Relaxed structures: Ca4Bi4O8IBr3

Biaxial strain was applied to Ca4Bi4O8IBr3 in the (010) plane. Positive strain is tensile. Indices refer to the conventional cell of the ordered crystal (Cm). The atoms and the rest of the lattice relaxed, so that the only stress is the imposed one.

Ca4Bi4O8IBr3 (Cm), relaxed in r2SCAN (VASP):
{"group": "Cm", "cell": {"a": 11.376, "b": 11.229, "c": 6.982, "beta": 113.56}, "sites": [["Bi", "2a", 0.3331, 0, 0.8378], ["Bi", "2a", 0.3359, 0.5, 0.8338], ["Bi", "4b", 0.4156, 0.2513, 0.1646], ["Br", "2a", 0.0053, 0, 0.5137], ["Br", "4b", 0.2454, 0.2501, 0.4861], ["Ca", "2a", 0.1674, 0.5, 0.1718], ["Ca", "2a", 0.168, 0, 0.1796], ["Ca", "4b", 0.0826, 0.2483, 0.8254], ["I", "2a", 0.0029, 0.5, 0.5097], ["O", "4b", 0.2558, 0.3751, 0.9979], ["O", "4b", 0.2559, 0.1251, 0.0038], ["O", "4b", 0.4935, 0.1258, 0.9988], ["O", "4b", 0.495, 0.3756, 0.0001]]}

Ca4Bi4O8IBr3 (Cm), -0.5% biaxial strain in the (010) plane, relaxed in r2SCAN (VASP):
{"group": "Cm", "cell": {"a": 11.319, "b": 11.251, "c": 6.947, "beta": 113.58}, "sites": [["Bi", "2a", 0.3329, 0, 0.8373], ["Bi", "2a", 0.3357, 0.5, 0.8332], ["Bi", "4b", 0.4158, 0.2513, 0.1652], ["Br", "2a", 0.0047, 0, 0.5114], ["Br", "4b", 0.2459, 0.2499, 0.4883], ["Ca", "2a", 0.1679, 0.5, 0.1731], ["Ca", "2a", 0.1683, 0, 0.181], ["Ca", "4b", 0.0822, 0.2484, 0.8239], ["I", "2a", 0.0025, 0.5, 0.5085], ["O", "4b", 0.2555, 0.3751, 0.9979], ["O", "4b", 0.2555, 0.1252, 0.0038], ["O", "4b", 0.4938, 0.1258, 0.9989], ["O", "4b", 0.4953, 0.3756, 0]]}

Ca4Bi4O8IBr3 (Cm), -0.5% biaxial strain in the (010) plane, relaxed in PBEsol (VASP):
{"group": "Cm", "cell": {"a": 11.228, "b": 11.189, "c": 6.84, "beta": 113.8}, "sites": [["Bi", "2a", 0.3318, 0, 0.833], ["Bi", "2a", 0.3346, 0.5, 0.8287], ["Bi", "4b", 0.4169, 0.2513, 0.1695], ["Br", "2a", 0.004, 0, 0.5104], ["Br", "4b", 0.2462, 0.2507, 0.4896], ["Ca", "2a", 0.1681, 0.5, 0.1734], ["Ca", "2a", 0.1684, 0, 0.1814], ["Ca", "4b", 0.0819, 0.2484, 0.8232], ["I", "2a", 0.0027, 0.5, 0.5078], ["O", "4b", 0.2544, 0.3751, 0.9975], ["O", "4b", 0.2546, 0.1251, 0.004], ["O", "4b", 0.4947, 0.1258, 0.9987], ["O", "4b", 0.4963, 0.3755, 0.0001]]}

Ca4Bi4O8IBr3 (Cm), -1% biaxial strain in the (010) plane, relaxed in r2SCAN (VASP):
{"group": "Cm", "cell": {"a": 11.262, "b": 11.278, "c": 6.912, "beta": 113.58}, "sites": [["Bi", "2a", 0.3328, 0, 0.8371], ["Bi", "2a", 0.3355, 0.5, 0.8321], ["Bi", "4b", 0.4159, 0.251, 0.1657], ["Br", "2a", 0.0039, 0, 0.5092], ["Br", "4b", 0.2465, 0.25, 0.4905], ["Ca", "2a", 0.1683, 0, 0.1822], ["Ca", "2a", 0.1685, 0.5, 0.1742], ["Ca", "4b", 0.0818, 0.2485, 0.8223], ["I", "2a", 0.0023, 0.5, 0.5074], ["O", "4b", 0.2551, 0.1251, 0.0039], ["O", "4b", 0.2555, 0.375, 0.9977], ["O", "4b", 0.4942, 0.1257, 0.9989], ["O", "4b", 0.4953, 0.3755, 0.9999]]}

Ca4Bi4O8IBr3 (Cm), -1% biaxial strain in the (010) plane, relaxed in PBEsol (VASP):
{"group": "Cm", "cell": {"a": 11.172, "b": 11.214, "c": 6.805, "beta": 113.8}, "sites": [["Bi", "2a", 0.3316, 0, 0.8326], ["Bi", "2a", 0.3345, 0.5, 0.8279], ["Bi", "4b", 0.417, 0.2513, 0.1701], ["Br", "2a", 0.0037, 0, 0.5084], ["Br", "4b", 0.2468, 0.2501, 0.4914], ["Ca", "2a", 0.1686, 0.5, 0.1746], ["Ca", "2a", 0.1686, 0, 0.1827], ["Ca", "4b", 0.0815, 0.2485, 0.8217], ["I", "2a", 0.0021, 0.5, 0.5067], ["O", "4b", 0.2542, 0.3751, 0.9975], ["O", "4b", 0.2543, 0.1252, 0.0041], ["O", "4b", 0.4951, 0.1257, 0.9989], ["O", "4b", 0.4965, 0.3755, 0.9999]]}

Ca4Bi4O8IBr3 (Cm), -1.5% biaxial strain in the (010) plane, relaxed in r2SCAN (VASP):
{"group": "Cm", "cell": {"a": 11.206, "b": 11.304, "c": 6.878, "beta": 113.58}, "sites": [["Bi", "2a", 0.3326, 0, 0.8367], ["Bi", "2a", 0.3354, 0.5, 0.8314], ["Bi", "4b", 0.4161, 0.251, 0.1663], ["Br", "2a", 0.0034, 0, 0.5073], ["Br", "4b", 0.247, 0.25, 0.4923], ["Ca", "2a", 0.1685, 0, 0.1835], ["Ca", "2a", 0.169, 0.5, 0.1754], ["Ca", "4b", 0.0814, 0.2485, 0.8207], ["I", "2a", 0.0021, 0.5, 0.5064], ["O", "4b", 0.2548, 0.1251, 0.004], ["O", "4b", 0.2552, 0.3749, 0.9976], ["O", "4b", 0.4945, 0.1257, 0.9989], ["O", "4b", 0.4956, 0.3754, 0.9998]]}

Ca4Bi4O8IBr3 (Cm), -1.5% biaxial strain in the (010) plane, relaxed in PBEsol (VASP):
{"group": "Cm", "cell": {"a": 11.115, "b": 11.239, "c": 6.771, "beta": 113.8}, "sites": [["Bi", "2a", 0.3314, 0, 0.8321], ["Bi", "2a", 0.3344, 0.5, 0.8272], ["Bi", "4b", 0.4172, 0.2513, 0.1707], ["Br", "2a", 0.0031, 0, 0.5066], ["Br", "4b", 0.2473, 0.25, 0.4931], ["Ca", "2a", 0.1688, 0, 0.1841], ["Ca", "2a", 0.169, 0.5, 0.1759], ["Ca", "4b", 0.0811, 0.2486, 0.8201], ["I", "2a", 0.0019, 0.5, 0.5057], ["O", "4b", 0.254, 0.375, 0.9974], ["O", "4b", 0.2541, 0.1252, 0.0042], ["O", "4b", 0.4953, 0.1257, 0.9989], ["O", "4b", 0.4967, 0.3755, 0.9998]]}

Ca4Bi4O8IBr3 (Cm), -1.5% biaxial strain in the (010) plane, other dimensions held, relaxed in r2SCAN (VASP):
{"group": "Cm", "cell": {"a": 11.206, "b": 11.229, "c": 6.878, "beta": 113.58}, "sites": [["Bi", "2a", 0.3323, 0, 0.8355], ["Bi", "2a", 0.3353, 0.5, 0.8309], ["Bi", "4b", 0.4162, 0.2513, 0.167], ["Br", "2a", 0.0036, 0, 0.5081], ["Br", "4b", 0.2468, 0.25, 0.4916], ["Ca", "2a", 0.1689, 0, 0.1845], ["Ca", "2a", 0.169, 0.5, 0.1763], ["Ca", "4b", 0.0812, 0.2484, 0.82], ["I", "2a", 0.0022, 0.5, 0.5069], ["O", "4b", 0.255, 0.3751, 0.9975], ["O", "4b", 0.255, 0.1252, 0.004], ["O", "4b", 0.4943, 0.1258, 0.9989], ["O", "4b", 0.4958, 0.3756, 0.9998]]}

Ca4Bi4O8IBr3 (Cm), -1.5% biaxial strain in the (010) plane, other dimensions held, relaxed in PBEsol (VASP):
{"group": "Cm", "cell": {"a": 11.115, "b": 11.167, "c": 6.771, "beta": 113.8}, "sites": [["Bi", "2a", 0.3312, 0, 0.8314], ["Bi", "2a", 0.3341, 0.5, 0.8264], ["Bi", "4b", 0.4174, 0.2514, 0.1714], ["Br", "2a", 0.0031, 0, 0.507], ["Br", "4b", 0.2473, 0.2499, 0.4926], ["Ca", "2a", 0.1691, 0, 0.1851], ["Ca", "2a", 0.1693, 0.5, 0.1769], ["Ca", "4b", 0.0809, 0.2484, 0.8192], ["I", "2a", 0.0019, 0.5, 0.5062], ["O", "4b", 0.2539, 0.3751, 0.9972], ["O", "4b", 0.2541, 0.1252, 0.0043], ["O", "4b", 0.4953, 0.1257, 0.9989], ["O", "4b", 0.4967, 0.3755, 0.9998]]}
